Relaxed structures: Ga6PAs5

Films of Ga6PAs5 with (010) faces were cut to different thicknesses. Each has the bulk's composition, and bare surfaces. Indices refer to the conventional cell of the ordered crystal (Cm). On the cubic axes of the simpler crystal in which P and As aren't told apart, (010) is of the type {110}. The in-plane lattice was held at the bulk's, and all atoms relaxed.

Ga6PAs5 (Cm), relaxed in r2SCAN (VASP):
{"group": "Cm", "cell": {"a": 6.894, "b": 11.94, "c": 6.893, "beta": 109.45}, "sites": [["As", "2a", 0.2922, 0, 0.8747], ["As", "4b", 0.2915, 0.1672, 0.3753], ["As", "4b", 0.2916, 0.3346, 0.8749], ["Ga", "2a", 0.1584, 0, 0.4969], ["Ga", "2a", 0.1697, 0.5, 0.0088], ["Ga", "4b", 0.1668, 0.1669, 0.9994], ["Ga", "4b", 0.1691, 0.338, 0.4977], ["P", "2a", 0.2918, 0.5, 0.3749]]}

Ga6PAs5 (Cm), relaxed in PBEsol (VASP):
{"group": "Cm", "cell": {"a": 6.884, "b": 11.926, "c": 6.885, "beta": 109.44}, "sites": [["As", "2a", 0.2922, 0, 0.8747], ["As", "4b", 0.2913, 0.3346, 0.8748], ["As", "4b", 0.2916, 0.1672, 0.3753], ["Ga", "2a", 0.158, 0, 0.4969], ["Ga", "2a", 0.1697, 0.5, 0.0093], ["Ga", "4b", 0.1665, 0.1669, 0.9993], ["Ga", "4b", 0.1696, 0.3382, 0.4977], ["P", "2a", 0.2919, 0.5, 0.3749]]}

The (010) surface of Ga6PAs5 (Cm), 6.0 Å film, relaxed in r2SCAN (VASP):
12
Lattice="6.8927 -0.0009 0 -2.2951 6.5007 0 0 0 16.989" pbc="T T F"
As 5.368 1.875 6.27
As 0.789 5.147 6.27
Ga 3.203 0.984 6.909
Ga -1.358 4.212 6.856
Ga 6.357 1.242 8.494
P 1.755 2.009 8.494
Ga 1.715 4.424 8.494
As 4.053 5.26 8.494
Ga 3.203 0.984 10.08
Ga -1.358 4.212 10.133
As 5.368 1.875 10.719
As 0.789 5.147 10.719

The (010) surface of Ga6PAs5 (Cm), 6.0 Å film, relaxed in PBEsol (VASP):
12
Lattice="6.8848 -0.0001 0 -2.2917 6.4916 0 0 0 16.989" pbc="T T F"
As 5.368 1.867 6.264
As 0.797 5.136 6.264
Ga 3.203 0.981 6.927
Ga -1.352 4.203 6.872
Ga 6.339 1.254 8.494
P 1.744 2.013 8.494
Ga 1.698 4.425 8.494
As 4.04 5.26 8.494
Ga 3.203 0.981 10.062
Ga -1.352 4.203 10.117
As 5.368 1.867 10.725
As 0.797 5.136 10.725

The (010) surface of Ga6PAs5 (Cm), 11.9 Å film, relaxed in r2SCAN (VASP):
24
Lattice="6.8927 -0.0009 0 -2.2951 6.5007 0 0 0 22.9522" pbc="T T F"
As 5.408 1.846 6.245
As 0.833 5.115 6.272
Ga -1.279 4.152 6.932
Ga 3.294 0.924 6.996
Ga 6.473 1.164 8.375
Ga 1.827 4.341 8.404
P 1.83 1.955 8.506
As 4.128 5.207 8.51
As 5.3 1.938 10.416
Ga 2.968 1.156 10.462
Ga 5.287 4.382 10.526
As 0.706 5.192 10.453
Ga 6.434 1.132 12.426
As 1.853 1.942 12.499
Ga 1.82 4.406 12.49
As 4.152 5.188 12.536
As 5.276 1.957 14.442
P 0.683 5.206 14.446
Ga 2.975 1.091 14.548
Ga 5.326 4.414 14.577
Ga -0.131 0.901 16.02
Ga 2.146 4.174 15.956
As 1.981 1.865 16.68
As 4.26 5.097 16.707

The (010) surface of Ga6PAs5 (Cm), 11.9 Å film, relaxed in PBEsol (VASP):
24
Lattice="6.8848 -0.0001 0 -2.2917 6.4916 0 0 0 22.9522" pbc="T T F"
As 5.405 1.841 6.244
As 0.839 5.107 6.274
Ga 3.298 0.919 7.027
Ga -1.269 4.14 6.959
Ga 6.465 1.167 8.374
Ga 1.822 4.336 8.409
P 1.824 1.956 8.515
As 4.12 5.204 8.521
As 5.291 1.936 10.41
Ga 2.961 1.156 10.462
Ga 5.278 4.378 10.532
As 0.703 5.186 10.452
Ga 6.423 1.132 12.42
As 1.849 1.94 12.5
Ga 1.815 4.402 12.49
As 4.146 5.182 12.542
As 5.266 1.959 14.432
P 0.678 5.202 14.437
Ga 2.968 1.09 14.543
Ga 5.32 4.413 14.578
Ga 2.152 4.165 15.926
Ga -0.123 0.895 15.993
As 1.985 1.861 16.678
As 4.259 5.086 16.709

The (010) surface of Ga6PAs5 (Cm), 17.9 Å film, relaxed in r2SCAN (VASP):
36
Lattice="6.8927 -0.0009 0 -2.2951 6.5007 0 0 0 28.9155" pbc="T T F"
As 5.433 1.828 6.252
As 0.859 5.098 6.274
Ga -1.253 4.135 6.929
Ga 3.319 0.906 7
Ga -0.398 1.149 8.385
Ga 1.848 4.323 8.409
P 1.853 1.938 8.506
As 4.148 5.192 8.496
As 5.325 1.922 10.429
Ga 2.996 1.133 10.452
Ga 5.313 4.367 10.499
As 0.733 5.171 10.465
Ga 6.454 1.119 12.45
As 1.865 1.933 12.475
Ga 1.844 4.388 12.516
As 4.163 5.181 12.491
Ga 3.021 1.06 14.458
As 5.315 1.93 14.458
Ga -1.52 4.383 14.458
P 0.72 5.18 14.458
As 1.865 1.933 16.441
Ga 1.844 4.388 16.399
As 4.163 5.181 16.425
Ga 6.454 1.119 16.466
Ga 5.313 4.367 18.416
Ga 2.996 1.133 18.463
As 5.325 1.922 18.487
As 0.733 5.171 18.451
P 1.853 1.938 20.409
As 4.148 5.192 20.42
Ga -0.398 1.149 20.531
Ga 1.848 4.323 20.506
Ga 3.319 0.906 21.915
Ga -1.253 4.135 21.986
As 0.859 5.098 22.641
As 5.433 1.828 22.663

The (010) surface of Ga6PAs5 (Cm), 17.9 Å film, relaxed in PBEsol (VASP):
36
Lattice="6.8848 -0.0001 0 -2.2917 6.4916 0 0 0 28.9155" pbc="T T F"
As 5.431 1.82 6.247
As 0.866 5.089 6.278
Ga 3.321 0.903 7.024
Ga -1.244 4.123 6.952
Ga -0.399 1.152 8.385
Ga 1.84 4.322 8.42
P 1.846 1.941 8.513
As 4.14 5.189 8.504
As 5.318 1.918 10.427
Ga 2.989 1.135 10.45
Ga 5.306 4.361 10.502
As 0.731 5.166 10.47
Ga 6.446 1.117 12.449
As 1.863 1.931 12.476
Ga 1.841 4.384 12.52
As 4.158 5.173 12.494
Ga 3.018 1.055 14.458
As 5.31 1.927 14.458
Ga -1.514 4.377 14.458
P 0.72 5.173 14.458
As 1.863 1.931 16.439
Ga 1.841 4.384 16.395
As 4.158 5.173 16.421
Ga 6.446 1.117 16.467
Ga 5.306 4.361 18.413
As 0.731 5.166 18.446
Ga 2.989 1.135 18.465
As 5.318 1.918 18.489
P 1.846 1.941 20.403
As 4.14 5.189 20.411
Ga -0.399 1.152 20.531
Ga 1.84 4.322 20.496
Ga 3.321 0.903 21.891
Ga -1.244 4.123 21.964
As 0.866 5.089 22.638
As 5.431 1.82 22.668
